Relaxed structures from a DFT study of P on O's site in WO3 (P21/c)

They can include metastable forms and reference structures, such as a clean host or a free molecule. Learned potentials proposed many of the starting structures, and made any amorphous part.

A periodic cell (O47PW16, charge +6, atomic moments summing to 0.7 μB), relaxed in r2SCAN:
64
Lattice="0 -10.3897 0 10.5708 0 0.0118 5.0934 -5.1948 7.7434" pbc="T T T"
O 4.058 -6.901 0.052
O 9.384 -6.585 0.096
O 6.646 -3.454 0.119
O 4.003 -1.327 0.104
O 10.341 -10.227 1.382
O 7.614 -10.53 1.495
O 2.49 -5.32 1.471
W 1.199 -9.145 1.568
W 1.344 -3.938 1.642
W 8.946 -1.263 1.629
W 6.433 -8.906 1.65
O 5.039 -4.93 1.656
O 7.738 -5.335 1.827
O 5.022 -10.057 1.871
O 10.431 -5.045 1.944
O 8.085 -7.968 1.977
W 6.537 -4.038 2.044
O 2.739 -2.668 2.017
O 2.329 -10.397 2.138
O 2.75 -7.865 2.21
W 9.305 -6.572 2.244
W 3.845 -6.499 2.15
O 8.06 -2.704 2.187
O 5.45 -2.337 2.211
W 3.996 -11.693 2.255
O 5.457 -7.433 2.253
O 10.76 -7.765 2.397
O 10.713 -2.385 2.432
O 9.433 -11.202 3.689
P 10.702 -12.078 3.829
O 6.724 -9.344 3.814
O 9.084 -6.312 3.943
O 3.818 -6 3.897
O 6.443 -4.197 3.881
O 12.132 -4.187 3.877
O 3.874 -11.489 3.986
O 10.382 -12.967 5.073
O 5.008 -7.93 5.388
O 7.697 -12.735 5.525
W 6.509 -9.12 5.522
O 12.892 -7.601 5.469
W 11.946 -4.037 5.609
O 5.005 -13.114 5.694
O 10.303 -7.901 5.659
W 3.798 -6.619 5.737
W 6.325 -3.907 5.705
O 12.928 -12.747 5.798
O 7.637 -7.581 5.778
O 5.399 -10.52 5.893
O 10.647 -5.278 5.892
O 10.686 -10.538 5.99
O 13.273 -10.06 5.963
O 8.014 -4.899 5.962
W 8.981 -11.655 6.127
W 14.309 -11.565 6.105
W 9.014 -6.383 6.106
O 5.375 -5.386 6.062
O 8.043 -10.139 6.209
W 11.631 -8.997 6.161
O 13.364 -5.004 6.182
O 6.634 -13.887 7.649
O 11.451 -13.882 7.663
O 6.183 -8.743 7.714
O 14.341 -6.974 7.653

A periodic cell (O47PW16, charge -1), relaxed in r2SCAN:
64
Lattice="0 -10.3897 0 10.5708 0 0.0118 5.0934 -5.1948 7.7434" pbc="T T T"
O 4.088 -1.469 0.047
O 3.817 -6.872 0.096
O 9.259 -6.678 0.051
O 9.193 -1.623 0.09
O 10.313 -10.186 1.609
O 5.018 -4.987 1.62
O 2.449 -10.577 1.706
W 1.258 -9.187 1.675
W 6.526 -9.158 1.696
O 2.407 -5.381 1.739
W 1.24 -3.96 1.7
W 6.52 -3.979 1.653
O 7.702 -10.573 1.796
O 5.021 -10.155 1.811
O 7.714 -5.368 1.762
O 10.298 -4.964 1.804
O 8.091 -7.993 2.072
O 5.486 -7.551 2.095
O 10.763 -7.569 2.126
O 2.836 -2.81 2.067
O 5.513 -2.358 2.136
W 3.945 -11.776 2.176
W 9.208 -11.771 2.231
W 3.912 -6.573 2.207
W 9.22 -6.579 2.186
O 8.097 -2.798 2.226
O 10.795 -2.348 2.16
O 2.782 -7.992 2.342
O 11.635 -9.568 3.774
O 6.549 -9.267 3.839
O 6.414 -4.225 3.808
O 11.877 -4.128 3.844
O 3.864 -11.457 3.904
O 9.239 -11.386 3.944
O 9.165 -6.303 3.928
O 4.022 -6.087 3.888
P 12.258 -6.963 5.241
O 7.577 -12.758 5.487
W 11.596 -9.231 5.518
W 6.481 -3.874 5.526
O 4.936 -13.174 5.65
O 12.814 -12.681 5.624
W 6.427 -9.084 5.584
O 4.849 -7.948 5.598
W 11.824 -3.824 5.587
O 10.188 -13.326 5.701
O 9.986 -8.202 5.666
O 7.5 -7.51 5.752
O 11.075 -5.845 5.811
O 13.25 -10.102 5.918
O 8.105 -4.941 5.923
W 14.39 -11.641 6.049
O 5.338 -10.562 5.96
O 7.959 -10.193 6.021
W 9.053 -6.563 6.033
W 9.046 -11.731 6.115
W 14.48 -6.392 6.142
O 5.471 -5.369 6.146
O 13.429 -4.781 6.111
O 10.613 -10.734 6.189
O 11.637 -14.124 7.69
O 6.525 -13.941 7.726
O 6.339 -8.835 7.712
O 11.716 -8.833 7.68

A periodic cell (O47PW16, charge +1), relaxed in r2SCAN:
64
Lattice="0 -10.3897 0 10.5708 0 0.0118 5.0934 -5.1948 7.7434" pbc="T T T"
O 9.206 -6.662 0.019
O 4.064 -1.521 0.011
O 3.833 -6.921 0.084
O 9.21 -1.604 0.066
W 6.509 -3.981 1.649
O 2.467 -10.555 1.66
O 5.052 -10.17 1.747
O 10.333 -10.195 1.656
W 1.264 -9.184 1.655
W 6.532 -9.145 1.685
O 5.02 -5.006 1.654
W 1.246 -3.947 1.69
O 7.736 -10.545 1.804
O 2.429 -5.368 1.766
O 7.724 -5.338 1.762
O 10.325 -4.971 1.759
O 8.083 -7.959 2.123
O 5.481 -7.569 2.088
O 10.753 -7.567 2.127
O 2.825 -2.781 2.125
O 10.783 -2.366 2.139
W 3.949 -11.765 2.189
W 9.199 -11.77 2.245
W 3.904 -6.574 2.224
W 9.229 -6.567 2.201
O 8.08 -2.78 2.204
O 5.499 -2.358 2.158
O 2.77 -7.988 2.33
O 11.716 -9.554 3.814
O 6.402 -4.205 3.844
O 3.872 -11.361 3.908
O 6.556 -9.311 3.865
O 9.213 -6.245 3.944
O 4.026 -6.148 3.926
O 11.867 -4.133 3.873
O 9.258 -11.441 3.974
P 12.222 -6.941 5.318
O 7.54 -12.753 5.525
W 11.447 -9.209 5.521
W 6.332 -3.768 5.54
O 4.844 -13.156 5.591
O 12.781 -12.589 5.571
W 6.594 -9.19 5.612
O 9.92 -8.253 5.584
O 4.862 -8.02 5.629
W 11.978 -3.814 5.604
O 10.168 -13.411 5.722
O 7.485 -7.482 5.693
O 11.089 -5.881 5.889
W 14.319 -11.472 6.048
O 5.371 -10.572 5.993
O 8.024 -10.209 5.999
O 13.256 -10.01 5.986
W 8.982 -6.47 6.021
O 8.117 -4.915 5.984
O 13.458 -4.762 6.037
W 9.164 -11.919 6.106
W 4.01 -6.509 6.095
O 10.642 -10.816 6.221
O 5.468 -5.37 6.152
O 11.702 -14.09 7.674
O 6.463 -13.926 7.699
O 6.411 -8.829 7.696
O 11.64 -8.829 7.669

A periodic cell (O47PW16, charge +1, atomic moments summing to 1.6 μB), relaxed in r2SCAN:
64
Lattice="0 -10.3897 0 10.5708 0 0.0118 5.0934 -5.1948 7.7434" pbc="T T T"
O 9.287 -6.71 0.039
O 4.098 -1.459 0.025
O 3.756 -6.857 0.063
O 9.152 -1.565 0.073
O 10.329 -10.176 1.621
W 1.265 -9.174 1.641
O 5.03 -4.985 1.593
W 6.526 -3.978 1.634
O 2.452 -10.554 1.72
W 6.51 -9.153 1.686
O 7.726 -5.349 1.732
W 1.224 -3.949 1.692
O 7.705 -10.542 1.83
O 5.024 -10.162 1.823
O 2.415 -5.359 1.772
O 10.301 -4.972 1.81
O 5.469 -7.538 2.043
O 8.072 -7.97 2.063
O 10.766 -7.566 2.139
O 2.814 -2.787 2.051
O 10.775 -2.345 2.127
W 3.944 -11.781 2.19
W 9.198 -11.756 2.244
W 3.901 -6.557 2.222
W 9.222 -6.583 2.195
O 8.083 -2.776 2.233
O 5.497 -2.371 2.152
O 2.776 -7.973 2.334
O 11.663 -9.51 3.829
O 6.5 -9.221 3.848
O 6.434 -4.259 3.808
O 3.855 -11.47 3.921
O 9.165 -6.316 3.943
O 4.027 -6.102 3.917
O 11.841 -4.097 3.861
O 9.267 -11.379 3.955
P 12.243 -6.97 5.349
O 7.565 -12.754 5.429
W 6.566 -3.926 5.516
O 12.798 -12.653 5.636
W 11.635 -9.35 5.57
W 6.377 -9.069 5.585
O 4.808 -7.959 5.623
W 11.811 -3.765 5.593
O 10.172 -13.318 5.699
O 4.943 -13.219 5.651
O 9.98 -8.228 5.676
O 7.462 -7.505 5.768
O 11.124 -5.898 5.795
O 5.346 -10.592 5.946
O 13.273 -10.103 5.949
O 8.137 -4.947 5.902
W 14.464 -11.725 6.043
O 7.941 -10.176 5.994
W 9.041 -6.644 6.021
W 8.984 -11.713 6.099
W 14.522 -6.327 6.145
O 13.456 -4.76 6.063
O 10.608 -10.761 6.205
O 5.54 -5.406 6.16
O 11.631 -14.178 7.667
O 6.54 -13.94 7.691
O 6.324 -8.863 7.697
O 11.737 -8.771 7.662

A periodic cell (O47PW16, charge +3), relaxed in r2SCAN:
64
Lattice="0 -10.3897 0 10.5708 0 0.0118 5.0934 -5.1948 7.7434" pbc="T T T"
O 3.743 -6.939 0.059
O 6.941 -3.23 0.103
O 9.309 -1.52 0.159
O 2.529 -10.489 1.47
W 1.295 -9.156 1.524
O 10.391 -10.158 1.566
W 6.55 -9.126 1.649
O 5.113 -4.961 1.606
W 1.255 -3.921 1.647
O 5.088 -10.19 1.663
O 2.507 -5.28 1.727
O 7.779 -5.24 1.708
O 10.366 -4.987 1.654
O 7.792 -10.476 1.789
W 6.551 -3.954 1.867
O 10.768 -7.581 2.122
O 5.44 -7.539 2.1
W 3.927 -11.719 2.194
O 8.048 -7.889 2.164
W 9.267 -6.564 2.185
O 2.768 -2.698 2.163
O 5.46 -2.354 2.222
O 10.758 -2.347 2.193
W 9.245 -11.699 2.323
O 2.756 -7.95 2.254
W 3.883 -6.573 2.261
O 8.089 -2.666 2.461
O 11.865 -9.584 3.596
O 6.471 -9.356 3.831
O 6.445 -4.297 3.83
O 11.779 -4.167 3.834
O 3.797 -11.282 3.9
O 9.193 -6.141 3.887
O 9.398 -11.151 4.018
O 3.895 -6.2 3.979
W 11.228 -9.495 5.203
O 7.569 -12.804 5.329
O 10.033 -8.169 5.348
W 6.413 -8.968 5.533
O 7.564 -7.568 5.546
W 11.682 -3.794 5.541
O 10.118 -13.283 5.593
O 4.907 -13.217 5.554
O 12.811 -12.721 5.557
O 4.878 -7.966 5.558
W 6.538 -3.903 5.569
W 14.468 -11.749 6.009
O 5.247 -10.552 6.009
W 9.159 -6.47 6.022
O 10.67 -5.481 6
O 13.203 -5.125 6.018
O 8.014 -4.987 6.02
W 8.937 -11.714 6.127
O 7.885 -10.255 6.074
O 13.111 -9.947 6.084
W 14.483 -6.368 6.186
O 5.436 -5.396 6.153
O 10.615 -10.835 6.32
P 12.825 -8.399 6.491
O 6.468 -13.825 7.561
O 11.732 -14.006 7.665
O 14.31 -11.968 7.731
O 6.402 -8.738 7.676
O 9.138 -6.875 7.717

A periodic cell (O47PW16, charge +2, atomic moments summing to 1 μB), relaxed in r2SCAN:
64
Lattice="0 -10.3897 0 10.5708 0 0.0118 5.0934 -5.1948 7.7434" pbc="T T T"
O 3.753 -6.951 0.061
O 6.949 -3.231 0.117
O 9.327 -1.552 0.17
O 2.52 -10.493 1.471
W 1.292 -9.15 1.537
O 10.381 -10.149 1.555
O 5.11 -4.954 1.605
O 5.085 -10.184 1.66
W 6.553 -9.123 1.652
O 2.504 -5.292 1.725
O 7.772 -5.248 1.702
O 10.361 -4.978 1.652
W 1.256 -3.914 1.653
O 7.789 -10.492 1.79
W 6.552 -3.952 1.879
O 10.773 -7.568 2.145
O 5.454 -7.537 2.087
W 3.928 -11.717 2.181
O 8.061 -7.898 2.152
W 3.886 -6.57 2.249
W 9.266 -6.556 2.187
O 2.785 -2.714 2.159
O 5.471 -2.344 2.225
O 10.779 -2.339 2.194
W 9.247 -11.698 2.314
O 2.769 -7.957 2.265
O 8.109 -2.68 2.467
O 11.856 -9.597 3.592
O 6.48 -9.365 3.815
O 6.441 -4.297 3.828
O 11.773 -4.185 3.817
O 3.783 -11.277 3.884
O 9.157 -6.119 3.88
O 9.403 -11.154 4.005
O 3.915 -6.192 3.962
W 11.21 -9.46 5.205
O 7.578 -12.791 5.329
O 10.041 -8.125 5.319
W 6.437 -9.075 5.536
W 11.682 -3.907 5.541
O 4.93 -13.154 5.557
O 10.177 -13.243 5.612
O 12.854 -12.778 5.568
O 4.936 -7.918 5.564
O 7.572 -7.574 5.559
W 6.49 -3.882 5.572
W 14.394 -11.747 6.009
O 5.225 -10.515 5.982
O 7.898 -10.25 6.045
W 9.057 -6.472 6.033
O 10.637 -5.473 5.965
O 13.204 -5.154 5.989
W 8.954 -11.779 6.117
O 13.11 -9.957 6.088
O 7.991 -4.969 6.057
W 14.512 -6.417 6.192
O 5.394 -5.34 6.193
O 10.585 -10.759 6.329
P 12.827 -8.408 6.498
O 6.468 -13.801 7.583
O 11.746 -14.025 7.668
O 14.316 -11.948 7.739
O 6.411 -8.745 7.681
O 9.129 -6.87 7.733

A periodic cell (O47PW16, charge +5), relaxed in r2SCAN:
64
Lattice="0 -10.3897 0 10.5708 0 0.0118 5.0934 -5.1948 7.7434" pbc="T T T"
O 6.481 -8.641 0.011
O 9.246 -6.626 0.066
O 9.139 -1.706 0.125
O 3.988 -1.425 0.058
W 3.777 -6.542 1.547
O 5.092 -5.01 1.518
O 10.333 -10.222 1.581
W 1.249 -9.197 1.643
W 6.565 -3.98 1.609
O 7.703 -10.442 1.749
W 6.403 -8.906 1.742
O 2.514 -5.259 1.732
W 1.154 -3.752 1.714
O 2.485 -10.496 1.835
O 5.07 -10.119 1.82
O 7.794 -5.271 1.808
O 10.404 -4.976 1.815
W 9.024 -11.618 2.126
O 2.736 -7.871 2.142
O 10.734 -7.61 2.129
O 2.784 -2.718 2.138
O 5.497 -2.384 2.057
W 3.99 -11.762 2.221
O 8.027 -7.885 2.198
O 10.671 -2.322 2.217
O 5.338 -7.438 2.276
W 9.269 -6.553 2.257
O 8.02 -2.687 2.293
O 6.357 -4.216 3.822
O 9.128 -11.152 3.933
O 11.652 -9.398 3.891
O 6.589 -9.301 3.943
O 11.902 -4.079 3.907
O 4.001 -11.505 3.967
O 9.262 -6.214 3.986
P 3.63 -8.816 4.643
O 13.178 -7.575 5.149
O 7.464 -12.72 5.405
O 10.15 -13.153 5.457
O 4.813 -8.098 5.546
W 6.428 -3.997 5.539
W 11.759 -14.057 5.59
W 11.518 -9.221 5.637
O 4.893 -13.281 5.741
O 12.849 -12.628 5.683
W 8.932 -11.731 5.675
W 6.671 -8.993 5.662
O 10.258 -7.946 5.714
O 7.615 -7.491 5.663
O 13.513 -9.864 5.759
O 7.999 -4.902 5.936
O 5.333 -5.542 5.967
W 4.019 -11.69 6.079
O 10.645 -10.685 6.094
O 5.448 -10.606 6.051
W 9.235 -6.321 6.09
O 10.699 -5.286 6.089
O 13.258 -4.976 6.137
O 8.064 -10.139 6.159
W 14.318 -6.381 6.223
O 8.938 -12.196 7.588
O 11.915 -8.783 7.629
O 6.473 -14.06 7.658
O 6.308 -8.686 7.713

A periodic cell (O47PW16, charge +4, atomic moments summing to 0.8 μB), relaxed in r2SCAN:
64
Lattice="0 -10.3897 0 10.5708 0 0.0118 5.0934 -5.1948 7.7434" pbc="T T T"
O 3.746 -6.895 0.034
O 9.211 -1.633 0.064
O 6.918 -3.234 0.166
O 2.528 -10.487 1.453
O 10.389 -10.196 1.488
W 1.276 -9.184 1.518
W 6.533 -9.127 1.631
O 5.097 -4.981 1.648
W 1.238 -3.921 1.633
O 5.088 -10.211 1.657
O 2.502 -5.288 1.742
O 7.771 -5.254 1.719
O 10.369 -5.017 1.659
O 7.787 -10.481 1.754
W 6.526 -4.003 1.987
O 8.028 -7.893 2.148
O 5.405 -7.551 2.073
O 2.746 -2.691 2.137
O 10.723 -2.363 2.13
W 3.926 -11.731 2.2
O 10.748 -7.631 2.15
W 9.262 -6.584 2.186
W 9.205 -11.714 2.29
O 2.732 -7.961 2.276
W 3.849 -6.586 2.254
O 5.44 -2.382 2.252
O 8.065 -2.679 2.494
O 11.851 -9.665 3.596
O 6.458 -9.329 3.817
O 11.771 -4.134 3.826
O 3.779 -11.281 3.9
O 9.18 -6.162 3.89
O 6.448 -4.345 3.89
O 9.4 -11.147 3.969
O 3.899 -6.203 3.992
W 11.305 -9.471 5.229
O 7.571 -12.759 5.297
O 10.131 -8.143 5.346
O 4.922 -13.234 5.544
W 6.395 -8.961 5.52
W 11.68 -3.762 5.529
O 10.113 -13.249 5.58
O 12.809 -12.684 5.559
O 4.843 -7.959 5.553
O 7.575 -7.571 5.556
W 6.607 -3.856 5.632
W 14.497 -11.787 6.003
O 5.254 -10.55 5.978
O 7.899 -10.231 6.03
W 9.177 -6.478 6.013
O 10.661 -5.455 5.984
O 13.228 -5.06 5.987
O 8.026 -4.968 6.046
W 8.956 -11.677 6.1
W 14.529 -6.289 6.101
O 13.148 -9.903 6.177
O 10.643 -10.796 6.285
O 5.438 -5.352 6.252
P 12.9 -8.403 6.671
O 11.714 -14.002 7.649
O 6.495 -13.778 7.565
O 14.348 -11.99 7.729
O 6.389 -8.771 7.656
O 9.162 -6.882 7.703

A periodic cell (O47PW16, charge +7), relaxed in r2SCAN:
64
Lattice="0 -10.3897 0 10.5708 0 0.0118 5.0934 -5.1948 7.7434" pbc="T T T"
O 3.826 -1.199 0.046
O 9.156 -1.75 0.11
O 5.052 -4.995 1.442
O 10.31 -10.264 1.511
W 3.981 -6.409 1.65
W 6.73 -3.978 1.581
W 1.219 -9.308 1.683
W 6.45 -8.954 1.731
W 1.16 -3.791 1.73
O 7.717 -10.551 1.765
O 5.543 -2.415 1.758
O 5.102 -10.129 1.864
O 10.938 -7.578 1.948
O 10.389 -4.989 1.869
O 8.191 -8.01 2.032
O 2.514 -5.467 2.025
O 7.734 -5.382 2.005
O 2.862 -2.837 2.047
O 2.476 -10.539 2.115
W 9.051 -11.658 2.152
O 5.505 -7.43 2.246
W 9.366 -6.65 2.214
O 10.732 -2.342 2.183
W 4.025 -1.453 2.168
O 8.085 -2.798 2.273
O 3.161 -8.095 2.951
O 6.172 -4.071 3.822
O 4.175 -11.743 3.914
O 11.235 -9.287 3.886
O 6.669 -9.249 3.884
O 11.861 -4.013 3.937
O 9.134 -11.264 3.95
O 9.378 -6.496 3.96
P 3.313 -8.365 4.449
O 13.448 -9.712 5.101
O 4.653 -7.859 5.106
O 12.914 -7.364 5.23
O 7.404 -12.666 5.501
W 6.428 -3.978 5.53
W 11.758 -14.028 5.623
O 10.077 -13.176 5.568
W 11.407 -9.213 5.626
W 6.656 -8.997 5.611
O 8.011 -4.858 5.642
O 12.805 -12.552 5.656
W 8.918 -11.753 5.748
O 7.513 -7.437 5.707
O 5.311 -10.431 5.938
O 4.913 -13.215 6.005
W 4.003 -11.671 6.022
O 10.169 -7.997 6.026
O 10.67 -5.306 6.034
O 10.616 -10.71 6.141
O 8.052 -10.081 6.077
W 9.189 -6.299 6.073
O 5.347 -5.485 6.056
O 13.27 -4.875 6.196
W 14.308 -6.295 6.251
O 12.165 -9.044 7.594
O 6.708 -14.227 7.742
O 11.574 -13.885 7.736
O 8.833 -12.123 7.723
O 6.301 -8.8 7.719
O 14.256 -11.608 7.751

A periodic cell (O47PW16, charge +6, atomic moments summing to 0.7 μB), relaxed in r2SCAN:
64
Lattice="0 -10.3897 0 10.5708 0 0.0118 5.0934 -5.1948 7.7434" pbc="T T T"
O 6.622 -8.724 0.021
O 9.236 -6.6 0.09
O 9.383 -1.85 0.107
O 3.876 -1.52 0.092
O 7.757 -10.689 1.577
O 4.993 -4.997 1.629
W 1.117 -9.017 1.693
W 1.233 -3.877 1.66
W 6.423 -3.803 1.69
O 2.398 -10.548 1.844
O 5.1 -10.175 1.805
O 10.312 -10.229 1.763
W 6.664 -9.319 1.819
O 10.36 -4.923 1.829
O 2.885 -7.995 1.95
W 4.152 -6.714 1.856
O 7.674 -5.338 1.851
O 10.744 -7.517 2.101
O 5.442 -2.349 2.115
W 9.266 -11.824 2.23
O 8.116 -8.03 2.187
W 9.049 -6.459 2.249
O 2.287 -5.473 2.25
O 8.104 -2.809 2.228
W 3.744 -11.675 2.251
O 5.587 -7.598 2.292
O 2.796 -2.863 2.253
O 10.837 -2.411 2.355
O 6.703 -9.542 3.827
O 3.784 -6.237 3.842
P 12.799 -5.967 3.85
O 9.08 -11.341 3.938
O 11.82 -9.172 3.878
O 6.356 -4.151 3.864
O 3.851 -11.372 3.97
O 9.187 -6.185 3.974
O 12.396 -4.58 4.446
O 10.215 -13.167 5.342
O 4.947 -8.159 5.449
W 6.637 -9.087 5.533
O 12.796 -6.886 5.542
O 7.573 -12.774 5.637
W 11.614 -9.145 5.62
O 7.601 -7.608 5.56
W 6.286 -3.908 5.584
O 4.926 -13.081 5.655
O 12.871 -12.711 5.743
O 10.242 -7.905 5.714
W 11.645 -13.994 5.93
W 8.961 -11.696 5.91
O 10.688 -10.631 5.891
O 13.345 -9.954 6.016
O 4.969 -5.294 6.02
O 7.793 -5.039 6.003
W 14.462 -11.464 6.126
O 5.467 -10.574 6.079
W 14.57 -6.796 6.124
W 9.141 -6.354 6.137
O 8.094 -10.141 6.165
O 10.578 -5.254 6.212
O 6.323 -14.044 7.699
O 9.246 -12.056 7.694
O 6.452 -8.803 7.699
O 11.737 -8.743 7.708

A periodic cell (O47PW16, charge +3), relaxed in r2SCAN:
64
Lattice="0 -10.3897 0 10.5708 0 0.0118 5.0934 -5.1948 7.7434" pbc="T T T"
O 9.197 -6.716 0.041
O 3.885 -1.513 0.01
W 1.325 -9.142 1.524
O 10.43 -10.165 1.6
W 6.472 -9.045 1.64
O 5.103 -4.999 1.571
W 1.189 -3.859 1.626
O 7.77 -10.493 1.709
O 5.08 -10.192 1.657
O 2.48 -5.309 1.705
O 10.372 -5.028 1.67
W 6.578 -4.035 1.769
O 2.498 -10.478 1.877
O 7.774 -5.365 1.853
O 5.517 -2.394 1.981
O 5.453 -7.532 2.081
O 2.8 -2.756 2.141
O 10.747 -2.351 2.079
W 3.99 -11.793 2.177
W 9.121 -11.683 2.166
O 8.113 -7.962 2.18
O 10.835 -7.643 2.195
W 9.295 -6.612 2.22
W 3.827 -6.497 2.202
O 2.768 -7.951 2.306
O 8.08 -2.75 2.254
O 6.483 -9.356 3.813
O 6.383 -4.199 3.786
O 11.77 -4.184 3.81
O 4.069 -11.522 3.908
O 9.256 -11.288 3.882
O 9.286 -6.22 3.931
O 3.99 -6.05 3.887
P 11.792 -10.71 4.654
O 7.563 -12.741 5.405
O 12.892 -7.44 5.357
O 10.173 -13.212 5.543
W 6.432 -8.926 5.51
O 4.883 -7.961 5.517
O 7.577 -7.523 5.524
W 6.498 -3.847 5.503
W 11.71 -3.804 5.517
O 12.895 -12.788 5.551
O 13.101 -10.309 5.622
O 10.122 -8.044 5.6
O 4.917 -13.263 5.691
W 11.755 -8.668 5.884
O 8.035 -4.907 5.89
W 9.003 -11.641 6.021
O 10.768 -10.733 5.966
O 5.288 -10.538 6.046
O 7.967 -10.175 6
W 9.12 -6.362 6.045
O 13.303 -4.956 6.017
W 14.513 -11.718 6.06
W 14.482 -6.314 6.059
O 5.474 -5.388 6.11
O 10.682 -5.423 6.056
O 6.62 -13.922 7.591
O 6.402 -8.752 7.645
O 11.698 -13.948 7.664
O 8.985 -11.999 7.721
O 11.996 -8.863 7.706
O 14.312 -6.787 7.742

A periodic cell (O47PW16, charge +3), relaxed in r2SCAN:
64
Lattice="0 -10.3897 0 10.5708 0 0.0118 5.0934 -5.1948 7.7434" pbc="T T T"
O 9.283 -6.787 0.02
O 6.67 -3.351 0.02
O 9.23 -1.661 0.045
O 3.979 -1.565 0.013
W 1.15 -9.001 1.518
W 6.552 -9.193 1.623
O 2.485 -5.313 1.644
O 5.069 -4.997 1.6
W 1.252 -3.987 1.606
O 7.768 -10.542 1.675
O 2.413 -10.417 1.742
O 5.058 -10.217 1.697
O 10.364 -10.173 1.671
O 7.722 -5.286 1.665
O 10.339 -5.027 1.716
W 6.462 -3.872 1.803
O 8.025 -7.932 2.132
O 5.426 -7.599 2.088
O 2.732 -2.721 2.078
O 10.744 -2.385 2.135
W 9.232 -11.772 2.225
W 3.796 -11.668 2.156
O 2.687 -7.894 2.156
O 10.699 -7.603 2.242
W 3.937 -6.569 2.176
W 9.1 -6.487 2.204
O 5.409 -2.394 2.203
O 8.047 -2.746 2.297
O 6.539 -9.368 3.799
O 6.46 -4.34 3.796
O 11.835 -4.174 3.805
O 3.797 -11.392 3.892
O 9.241 -11.333 3.931
O 3.945 -6.18 3.886
O 9.035 -6.112 3.914
P 13.277 -9.131 4.599
O 4.845 -13.276 5.448
O 7.486 -12.799 5.432
O 10.077 -8.005 5.421
O 12.949 -7.749 5.444
O 10.183 -13.226 5.548
W 6.549 -9.059 5.519
W 6.363 -3.91 5.5
W 11.807 -3.879 5.524
O 12.853 -12.774 5.612
O 4.903 -8.044 5.557
O 7.551 -7.538 5.584
O 5.376 -10.676 5.94
W 8.996 -11.843 5.987
W 14.471 -11.706 6.048
O 7.978 -10.221 5.977
O 13.38 -10.065 5.992
W 11.345 -9.059 6.028
O 10.614 -5.417 5.954
O 13.234 -5.104 5.982
O 10.632 -10.672 6.097
W 14.464 -6.504 6.09
W 9.044 -6.325 6.054
O 5.404 -5.446 6.093
O 7.949 -4.892 6.111
O 11.672 -14.04 7.645
O 6.293 -13.802 7.571
O 6.356 -8.832 7.63
O 8.973 -12.083 7.707
